Relaxed structures: U2Ni2In

Biaxial strain was applied to U2Ni2In in the (001) plane. Positive strain is tensile. Indices refer to the conventional cell of the ordered crystal (P4/mbm). The atoms and the rest of the lattice relaxed, so that the only stress is the imposed one.

U2Ni2In (P4/mbm), +0.8% biaxial strain in the (001) plane, spin-polarized, relaxed in PBEsol:
{"group": "P4/mbm", "cell": {"a": 7.509, "c": 3.236}, "sites": [["In", "2a", 0, 0, 0], ["Ni", "4g", 0.1286, 0.6286, 0], ["U", "4h", 0.1686, 0.3314, 0.5]]}

U2Ni2In (P4/mbm), +0.8% biaxial strain in the (001) plane, spin-polarized, relaxed in LDA:
{"group": "P4/mbm", "cell": {"a": 7.429, "c": 3.214}, "sites": [["In", "2a", 0, 0, 0], ["Ni", "4g", 0.13, 0.63, 0], ["U", "4h", 0.1677, 0.3323, 0.5]]}

U2Ni2In (P4/mbm), +1.6% biaxial strain in the (001) plane, spin-polarized, relaxed in PBEsol:
{"group": "P4/mbm", "cell": {"a": 7.568, "c": 3.192}, "sites": [["In", "2a", 0, 0, 0], ["Ni", "4g", 0.1274, 0.6274, 0], ["U", "4h", 0.1692, 0.3308, 0.5]]}

U2Ni2In (P4/mbm), +1.6% biaxial strain in the (001) plane, spin-polarized, relaxed in LDA:
{"group": "P4/mbm", "cell": {"a": 7.488, "c": 3.169}, "sites": [["In", "2a", 0, 0, 0], ["Ni", "4g", 0.1285, 0.6285, 0], ["U", "4h", 0.1687, 0.3313, 0.5]]}

U2Ni2In (P4/mbm), +2.4% biaxial strain in the (001) plane, spin-polarized, relaxed in PBEsol:
{"group": "P4/mbm", "cell": {"a": 7.628, "c": 3.15}, "sites": [["In", "2a", 0, 0, 0], ["Ni", "4g", 0.1263, 0.6263, 0], ["U", "4h", 0.1698, 0.3302, 0.5]]}

U2Ni2In (P4/mbm), +2.4% biaxial strain in the (001) plane, spin-polarized, relaxed in LDA:
{"group": "P4/mbm", "cell": {"a": 7.547, "c": 3.127}, "sites": [["In", "2a", 0, 0, 0], ["Ni", "4g", 0.1273, 0.6273, 0], ["U", "4h", 0.1693, 0.3307, 0.5]]}

U2Ni2In (P4/mbm), +2.4% biaxial strain in the (001) plane, other dimensions held, spin-polarized, relaxed in PBEsol:
{"group": "P4/mbm", "cell": {"a": 7.628, "c": 3.283}, "sites": [["In", "2a", 0, 0, 0], ["Ni", "4g", 0.1278, 0.6278, 0], ["U", "4h", 0.1684, 0.3316, 0.5]]}

U2Ni2In (P4/mbm), +2.4% biaxial strain in the (001) plane, other dimensions held, spin-polarized, relaxed in LDA:
{"group": "P4/mbm", "cell": {"a": 7.547, "c": 3.261}, "sites": [["In", "2a", 0, 0, 0], ["Ni", "4g", 0.1285, 0.6285, 0], ["U", "4h", 0.1683, 0.3317, 0.5]]}
